Relaxed structures: Zr3CN

The amount of S in Zr3CN was varied, by putting it in place of one C atom in cells of 40 and 20 atoms. In each cell the atoms and the lattice relaxed.

S substituting for C in Zr3CN (R3c), 12.5% S, relaxed in PBE (Quantum ESPRESSO):
{"group": "R3", "cell": {"a": 11.48, "c": 16.024}, "sites": [["C", "3a", 0, 0, 0.8394], ["C", "9b", 0.0002, 0.5019, 0.3393], ["C", "9b", 0.0015, 0.5006, 0.8396], ["N", "3a", 0, 0, 0.1596], ["N", "3a", 0, 0, 0.6605], ["N", "9b", 0.0015, 0.5004, 0.6604], ["N", "9b", 0.1666, 0.336, 0.4947], ["S", "3a", 0, 0, 0.3417], ["Zr", "9b", 0.0014, 0.1618, 0.7506], ["Zr", "9b", 0.004, 0.168, 0.0821], ["Zr", "9b", 0.0051, 0.3347, 0.5858], ["Zr", "9b", 0.0062, 0.836, 0.5835], ["Zr", "9b", 0.0074, 0.6706, 0.0821], ["Zr", "9b", 0.1524, 0.4822, 0.0886], ["Zr", "9b", 0.1655, 0.6718, 0.5828], ["Zr", "9b", 0.1671, 0.6723, 0.91]]}

S substituting for C in Zr3CN (R3c), 25% S, relaxed in PBE (Quantum ESPRESSO):
20
Lattice="-2.8861 4.9988 0 2.8861 4.9988 0 0 -3.3325 -10.7343" pbc="T T T"
N 0 0 -10.62
Zr -0.941 1.638 -9.285
Zr 1.938 3.365 -9.285
Zr -0.997 4.994 -9.285
C 0 6.665 -8.111
N 0 3.333 -7.923
Zr 1.014 1.688 -6.692
Zr -1.931 3.277 -6.692
Zr 0.917 5.033 -6.692
C 0 0 -5.462
N 0 6.665 -5.275
Zr -0.965 1.601 -4.052
Zr 1.982 3.362 -4.052
Zr -1.017 5.035 -4.052
C 0 3.333 -2.831
N 0 0 -2.622
Zr 0.788 1.713 -1.425
Zr -1.796 3.46 -1.425
Zr 1.008 4.824 -1.425
S 0 6.665 -0.135
